Cs5Fe3O6 (I-42d)

The starting structure is that of Rb5Fe3O6 (I-42d), with Rb replaced by Cs.

VASP relaxed the atoms and the lattice in PBE+U, with PBE PAW potentials (O, Fe_pv, Cs_sv), a 520 eV cutoff, Gaussian smearing of 0.05 eV, U = 5.3 eV on Fe d and 4×4×4 k-points along the computed cell's own vectors. The spins are collinear and spin–orbit coupling is left out, so no moment has an orbital part. An atom's moment is the part within a sphere round it, so the atoms' moments needn't add up to the cell's. In a test, such moments on V to Ni lay typically 0.2 to 0.4 μB from measured ordered moments. In a test, a search of spin orders like the one below ended with antiparallel spins for three in four known antiferromagnets, and with parallel ones for seven in eight ferromagnets.

Computing times, on virtual CPUs of a shared Intel Xeon server
Method | k-points | Work | Runs | Total CPU time
PBE+U (VASP) | 4×4×4 | 1 cell of 28 atoms, relaxed | 13 | 33 h
A total includes any relaxation, mostly from another method's geometry, and further runs for band edges, spin states, other properties or references, whose cells and meshes can differ.

The PBE+U formation energy is against the pure elements, each relaxed by the same method but with no U on Fe. It includes the fitted corrections of Wang et al. (2021) that the Materials Project uses: −0.687 eV for each O and −2.256 eV for each Fe. In a test on known compounds, such values lay typically 0.05 eV per atom from measured enthalpies, and over 0.18 in one case of ten. It doesn't show whether the crystal is stable against other compounds.

The crystal is tetragonal (I-42d). Its 28-atom cell in extended XYZ format, in Å:
28
Lattice="-4.3266 4.3266 9.0065 4.3266 -4.3266 9.0065 4.3266 4.3266 -9.0065" pbc="T T T"
O 3.118 -0.975 3.403
O 3.118 5.302 1.1
O 5.536 0.975 3.403
O 1.209 -0.975 10.106
O 5.302 -1.209 5.603
O 0.975 1.209 7.907
O 3.351 1.209 5.603
O 3.351 3.118 -1.1
O 0.29 6.49 2.252
O -0.29 2.163 2.252
O -2.163 4.617 6.755
O 2.163 4.037 6.755
Fe -2.156 2.163 11.258
Fe 6.483 2.163 2.252
Fe 2.163 2.171 -2.252
Fe 2.163 2.156 6.755
Fe 0 0 9.007
Fe 4.327 0 4.503
Cs 0 0 0
Cs 0 4.327 4.503
Cs 0 0 4.129
Cs 0 4.327 0.374
Cs 0 0 13.884
Cs 0 4.327 8.632
Cs 1.6 2.163 11.258
Cs 2.726 2.163 2.252
Cs 2.163 5.927 -2.252
Cs 2.163 -1.6 6.755

Spin moments in μB, in the same order of atoms:
PBE+U: −0.06 −0.06 −0.06 −0.06 −0.06 −0.06 −0.06 −0.06 0.08 0.08 0.08 0.08 3.62 3.62 3.62 3.62 −4.11 −4.11 −0.01 −0.01 0.00 0.00 0.00 0.00 0.00 0.00 0.00 0.00

Property | Method and value
Net spin moment of the 28-atom cell | PBE+U gives 6.00 μB
Formation energy | PBE+U gives −1.555 eV/atom
Volume | PBE+U gives 24.09 Å³ per atom

In PBE+U the state given has antiparallel spins that don't cancel, and a gap at the computed k-points. Its spins started with sizes of 5 μB on Fe. The crystal was first relaxed from a start with parallel spins, and two other patterns of signs were then tried at that geometry. The lower lay 131 meV per atom of Fe below the first state, so it was relaxed in its turn and is the one given. The first had parallel spins, with a net moment of 26.00 μB for this cell. An order that wasn't tried may lie lower. The relaxation kept the symmetry of the atoms and their starting spins. Any distortions of under 0.02 Å were then averaged out.